Relaxed structures: Ba2F5

In Ba2F5, one F atom in 20 (site 2 of 3) was replaced by S or Se. All runs used one cell of 28 atoms, in which the atoms and the lattice relaxed.

S substituting for F (site 2 of 3) in Ba2F5 (Ibam), 1 in 20, relaxed in r2SCAN:
28
Lattice="3.0554 6.4933 2.909 -3.0554 6.4933 -2.909 -7.0655 0 7.1377" pbc="T T T"
F -2.098 6.449 -1.7
Ba -1.7 4.984 0.405
F -3.348 9.486 0.79
F -1.996 0.968 1.215
F 0.056 6.9 1.162
F 0.395 3.872 1.267
F -0.214 10.021 1.603
F -3.413 3.5 1.949
F -3.413 6.652 1.949
S -3.413 10.697 1.949
F -6.883 6.9 2.737
Ba 1.903 5.409 2.788
Ba -1.221 8.033 3.124
F -3.478 9.486 3.108
F -0.839 5.373 3.409
F -2.932 11.866 3.399
Ba -5.126 4.984 3.494
Ba -2.551 1.54 3.683
F -3.558 3.527 5.205
F -6.946 3.581 5.518
F -6.946 10.132 5.518
F -4.166 10.365 5.541
F -4.729 6.449 5.599
F -1.776 7.461 5.593
Ba -2.619 5.409 6.928
Ba -5.447 2.115 6.987
Ba -5.39 8.609 6.959
F -3.891 7.044 8.427

S substituting for F (site 2 of 3) in Ba2F5 (Ibam), 1 in 20, relaxed in PBEsol:
28
Lattice="3.0429 6.439 2.8949 -3.0429 6.439 -2.8949 -7.0099 0 7.0749" pbc="T T T"
F -2.106 6.408 -1.688
Ba -1.702 4.965 0.398
F -3.326 9.352 0.748
F -1.98 0.961 1.201
F 0.397 3.882 1.233
F 0.046 6.859 1.155
F -0.203 9.958 1.607
F -3.389 3.47 1.929
F -3.389 6.549 1.929
S -3.389 10.578 1.929
F -6.825 6.859 2.704
Ba 1.899 5.358 2.78
Ba -1.188 7.977 3.107
F -3.452 9.352 3.111
F -2.93 11.768 3.32
F -0.806 5.329 3.434
Ba -5.077 4.965 3.461
Ba -2.548 1.538 3.647
F -3.532 3.519 5.146
F -6.894 3.518 5.467
F -4.673 6.408 5.547
F -6.894 10.03 5.467
F -4.133 10.321 5.521
F -1.755 7.4 5.553
Ba -5.417 2.1 6.933
Ba -2.592 5.358 6.869
Ba -5.329 8.539 6.896
F -3.851 6.971 8.362

S substituting for F (site 2 of 3) in Ba2F5 (Ibam), 1 in 20, relaxed in r2SCAN+SOC:
28
Lattice="3.0552 6.4925 2.9085 -3.0552 6.4925 -2.9085 -7.0653 0 7.1369" pbc="T T T"
F -2.098 6.448 -1.699
Ba -1.7 4.983 0.405
F -3.349 9.487 0.791
F -1.996 0.966 1.215
F 0.056 6.9 1.161
F 0.396 3.872 1.267
F -0.213 10.019 1.603
F -3.413 3.499 1.949
F -3.413 6.65 1.949
S -3.413 10.697 1.949
F -6.882 6.9 2.738
Ba 1.903 5.408 2.788
Ba -1.22 8.032 3.124
F -3.477 9.487 3.107
F -0.841 5.372 3.406
F -2.931 11.864 3.401
Ba -5.127 4.983 3.493
Ba -2.551 1.54 3.683
F -3.558 3.527 5.204
F -6.946 3.581 5.518
F -6.946 10.131 5.518
F -4.167 10.364 5.54
F -4.728 6.448 5.598
F -1.775 7.459 5.592
Ba -2.619 5.408 6.927
Ba -5.447 2.115 6.986
Ba -5.39 8.607 6.958
F -3.891 7.043 8.426

Se substituting for F (site 2 of 3) in Ba2F5 (Ibam), 1 in 20, relaxed in r2SCAN:
28
Lattice="3.0011 6.2728 2.9382 -3.0011 6.2728 -2.9382 -7.1758 0 7.5808" pbc="T T T"
F -2.124 6.27 -1.749
Ba -1.774 4.897 0.45
F -3.042 9.365 1
F 0.288 3.639 1.194
F 0.01 6.71 1.312
F -0.157 9.682 1.684
F -3.441 3.323 2.108
F -3.441 6.534 2.108
Se -3.441 10.882 2.108
Ba 1.794 5.103 2.746
F -6.892 6.71 2.904
Ba -1.43 7.887 3.236
F -3.84 9.365 3.217
F -1.21 5.159 3.304
Ba -5.108 4.897 3.766
Ba -2.451 1.615 3.918
F -2.672 11.431 3.85
F 0.739 6.764 4.433
F -3.724 3.409 5.471
F -1.619 6.764 5.66
F -7.029 3.498 5.899
F -7.029 9.719 5.899
F -4.759 6.27 5.965
F -4.17 9.912 5.96
Ba -5.526 2.022 7.287
Ba -2.674 5.103 7.347
Ba -5.531 8.295 7.448
F -4.028 6.687 8.837

Se substituting for F (site 2 of 3) in Ba2F5 (Ibam), 1 in 20, relaxed in PBEsol:
28
Lattice="2.9822 6.1838 2.921 -2.9822 6.1838 -2.921 -7.1433 0 7.5495" pbc="T T T"
F -2.142 6.186 -1.722
Ba -1.773 4.843 0.455
F -5.566 5.102 0.9
F -2.953 9.246 1.001
F 0.28 3.596 1.156
F -0.004 6.618 1.323
F -0.113 9.542 1.682
F -3.424 3.267 2.101
F -3.424 6.451 2.101
Ba 1.772 4.977 2.73
F -6.844 6.618 2.878
Ba -1.464 7.837 3.183
F -3.895 9.246 3.2
F -1.283 5.102 3.302
Ba -5.075 4.843 3.747
Ba -2.402 1.653 3.939
F 0.688 6.635 4.414
Se -0.442 4.678 5.022
F -3.753 3.358 5.44
F -1.572 6.635 5.629
F -6.996 3.407 5.876
F -4.707 6.186 5.924
F -6.996 9.533 5.876
F -4.146 9.78 5.966
Ba -5.517 1.965 7.248
Ba -2.657 4.977 7.313
Ba -5.493 8.149 7.424
F -4.014 6.533 8.797

Se substituting for F (site 2 of 3) in Ba2F5 (Ibam), 1 in 20, relaxed in r2SCAN+SOC:
28
Lattice="3.0012 6.2699 2.9386 -3.0012 6.2699 -2.9386 -7.1762 0 7.582" pbc="T T T"
F -2.125 6.268 -1.748
Ba -1.775 4.896 0.451
F -3.038 9.36 1.001
F 0.288 3.638 1.194
F 0.01 6.708 1.314
F -0.157 9.679 1.686
F -3.441 3.322 2.109
F -3.441 6.529 2.109
Se -3.441 10.88 2.109
Ba 1.793 5.1 2.746
F -6.893 6.708 2.903
Ba -1.432 7.885 3.236
F -3.845 9.36 3.216
F -1.212 5.156 3.305
Ba -5.108 4.896 3.767
Ba -2.45 1.615 3.919
F -2.669 11.425 3.851
F 0.737 6.759 4.434
F -3.725 3.409 5.47
F -1.617 6.759 5.66
F -7.029 3.495 5.9
F -7.029 9.714 5.9
F -4.758 6.268 5.965
F -4.17 9.908 5.962
Ba -5.527 2.021 7.288
Ba -2.674 5.1 7.348
Ba -5.531 8.29 7.45
F -4.028 6.682 8.838
